Relaxed structures: Nb2MoWS6Se2

Biaxial strain was applied to Nb2MoWS6Se2 in the (001) plane. Positive strain is tensile. Indices refer to the conventional cell of the ordered crystal (P1). The atoms and the rest of the lattice relaxed, so that the only stress is the imposed one.

Nb2MoWS6Se2 (P1), -1% biaxial strain in the (001) plane, relaxed in r2SCAN+D3(BJ) (VASP):
12
Lattice="1.6357 -6.1304 0.001 -6.5164 0.0001 0 3.2585 0.8415 -5.6583" pbc="T T T"
W -3.257 0.81 -5.59
Mo -0.001 0.813 -5.628
S -3.258 -1.033 -4.038
S 0 -0.997 -4.025
S 1.635 -4.07 -3.567
S -1.622 -4.03 -3.565
Nb -1.656 0.396 -2.886
Nb 1.657 0.396 -2.886
S -4.905 -1.353 -1.142
S -1.611 -1.353 -1.142
Se -3.261 -4.361 -0.678
Se 0.016 -4.362 -0.679

Nb2MoWS6Se2 (P1), -1% biaxial strain in the (001) plane, relaxed in rev-vdW-DF2 (VASP):
12
Lattice="1.6338 -6.1091 0.0049 -6.5091 0 0.0001 3.255 0.8423 -5.6506" pbc="T T T"
W -3.254 0.811 -5.609
Mo 0 0.813 -5.605
S -3.254 -1.027 -4.032
S 0 -1.03 -4.026
S -1.621 -4.017 -3.558
S 1.634 -4.014 -3.552
Nb -1.623 0.394 -2.874
Nb 1.623 0.393 -2.874
S -4.885 -1.373 -1.144
S -1.623 -1.373 -1.144
Se -3.248 -4.316 -0.671
Se 0.006 -4.316 -0.671

Nb2MoWS6Se2 (P1), -2% biaxial strain in the (001) plane, relaxed in r2SCAN+D3(BJ) (VASP):
12
Lattice="1.6192 -6.0685 0.0069 -6.4506 0.0001 0 3.2256 0.8386 -5.6759" pbc="T T T"
W -3.224 0.807 -5.605
Mo -0.001 0.809 -5.642
S -3.225 -1.037 -4.052
S 0.001 -1.002 -4.037
S -1.605 -3.967 -3.574
S 1.619 -4.007 -3.574
Nb -1.64 0.394 -2.891
Nb 1.641 0.394 -2.891
S -4.854 -1.354 -1.146
S -1.596 -1.354 -1.145
Se -3.227 -4.299 -0.678
Se 0.015 -4.3 -0.679

Nb2MoWS6Se2 (P1), -2% biaxial strain in the (001) plane, relaxed in rev-vdW-DF2 (VASP):
12
Lattice="1.6173 -6.0474 0.011 -6.4433 0 0.0001 3.2221 0.8396 -5.668" pbc="T T T"
W -3.221 0.808 -5.624
Mo 0 0.81 -5.618
S -3.221 -1.03 -4.045
S 0 -1.035 -4.039
S -1.605 -3.954 -3.566
S 1.617 -3.951 -3.559
Nb -1.606 0.393 -2.879
Nb 1.606 0.392 -2.879
S -4.835 -1.375 -1.148
S -1.608 -1.374 -1.148
Se -3.214 -4.254 -0.67
Se 0.005 -4.254 -0.671

Nb2MoWS6Se2 (P1), -3% biaxial strain in the (001) plane, relaxed in rev-vdW-DF2 (VASP):
12
Lattice="1.6008 -5.9857 0.0177 -6.3776 0 0.0001 3.1892 0.8376 -5.6859" pbc="T T T"
W -3.188 0.806 -5.638
Mo 0 0.808 -5.632
S -3.188 -1.033 -4.058
S 0 -1.04 -4.052
S -1.588 -3.891 -3.573
S 1.601 -3.887 -3.566
Nb -1.589 0.392 -2.884
Nb 1.589 0.391 -2.884
S -4.784 -1.376 -1.153
S -1.592 -1.375 -1.153
Se -3.181 -4.193 -0.669
Se 0.005 -4.193 -0.67

Nb2MoWS6Se2 (P1), -3% biaxial strain in the (001) plane, other dimensions held, relaxed in rev-vdW-DF2 (VASP):
12
Lattice="1.6008 -5.9857 0.0001 -6.3776 0 0.0001 3.1892 0.821 -5.6336" pbc="T T T"
W -3.188 0.791 -5.592
Mo 0 0.792 -5.584
S 0 -1.056 -4.014
S -3.188 -1.049 -4.019
S -1.589 -3.899 -3.555
S 1.601 -3.893 -3.549
Nb -1.588 0.384 -2.857
Nb 1.589 0.383 -2.857
S -4.784 -1.386 -1.143
S -1.593 -1.385 -1.143
Se -3.181 -4.189 -0.68
Se 0.004 -4.189 -0.68
